Relaxed structures: PbSe2

In PbSe2, every Pb atom was replaced by Si, Ge or Sn. Each began in the structure of PbSe2, and the atoms and the lattice relaxed within its symmetry.

PbSe2 (Pa-3), relaxed in r2SCAN+rVV10:
{"group": "Pa-3", "cell": {"a": 7.179}, "sites": [["Pb", "4a", 0, 0, 0], ["Se", "8c", 0.0952, 0.5952, 0.9048]]}

PbSe2 (Pa-3), relaxed in HISS:
{"group": "Pa-3", "cell": {"a": 7.205}, "sites": [["Pb", "4a", 0, 0, 0], ["Se", "8c", 0.0938, 0.5938, 0.9062]]}

SiSe2 (Pa-3), relaxed in r2SCAN:
{"group": "Pa-3", "cell": {"a": 6.162}, "sites": [["Se", "8c", 0.1512, 0.6512, 0.8488], ["Si", "4a", 0, 0, 0]]}

SiSe2 (Pa-3), relaxed in r2SCAN+rVV10:
{"group": "Pa-3", "cell": {"a": 6.139}, "sites": [["Se", "8c", 0.1511, 0.6511, 0.8489], ["Si", "4a", 0, 0, 0]]}

SiSe2 (Pa-3), relaxed in HSE06:
{"group": "Pa-3", "cell": {"a": 6.107}, "sites": [["Se", "8c", 0.1525, 0.6525, 0.8475], ["Si", "4a", 0, 0, 0]]}

GeSe2 (Pa-3), unstable to distortion according to a learned potential, relaxed in r2SCAN:
{"group": "Pa-3", "cell": {"a": 6.718}, "sites": [["Ge", "4a", 0, 0, 0], ["Se", "8c", 0.1021, 0.6021, 0.8979]]}

GeSe2 (Pa-3), unstable to distortion according to a learned potential, relaxed in HSE06:
{"group": "Pa-3", "cell": {"a": 6.727}, "sites": [["Ge", "4a", 0, 0, 0], ["Se", "8c", 0.1013, 0.6013, 0.8987]]}

SnSe2 (Pa-3), unstable to distortion according to a learned potential, relaxed in r2SCAN:
{"group": "Pa-3", "cell": {"a": 7.088}, "sites": [["Se", "8c", 0.0971, 0.5971, 0.9029], ["Sn", "4a", 0, 0, 0]]}

SnSe2 (Pa-3), unstable to distortion according to a learned potential, relaxed in PBEsol:
{"group": "Pa-3", "cell": {"a": 6.993}, "sites": [["Se", "8c", 0.0989, 0.5989, 0.9011], ["Sn", "4a", 0, 0, 0]]}

SnSe2 (Pa-3), unstable to distortion according to a learned potential, relaxed in HISS:
{"group": "Pa-3", "cell": {"a": 7.088}, "sites": [["Se", "8c", 0.0955, 0.5955, 0.9045], ["Sn", "4a", 0, 0, 0]]}

SnSe2 (Pa-3), unstable to distortion according to a learned potential, relaxed in HSE06:
{"group": "Pa-3", "cell": {"a": 7.107}, "sites": [["Se", "8c", 0.096, 0.596, 0.904], ["Sn", "4a", 0, 0, 0]]}

GeSe2 (Pa-3), held on the lattice of PbSe2, relaxed in r2SCAN:
{"group": "Pa-3", "cell": {"a": 7.228}, "sites": [["Ge", "4a", 0, 0, 0], ["Se", "8c", 0.0956, 0.5956, 0.9044]]}

GeSe2 (Pa-3), held on the lattice of PbSe2, relaxed in PBEsol:
{"group": "Pa-3", "cell": {"a": 7.144}, "sites": [["Ge", "4a", 0, 0, 0], ["Se", "8c", 0.0969, 0.5969, 0.9031]]}

GeSe2 (Pa-3), held on the lattice of PbSe2, relaxed in r2SCAN+rVV10:
{"group": "Pa-3", "cell": {"a": 7.179}, "sites": [["Ge", "4a", 0, 0, 0], ["Se", "8c", 0.0963, 0.5963, 0.9037]]}

GeSe2 (Pa-3), held on the lattice of PbSe2, relaxed in HSE06:
{"group": "Pa-3", "cell": {"a": 7.238}, "sites": [["Ge", "4a", 0, 0, 0], ["Se", "8c", 0.095, 0.595, 0.905]]}
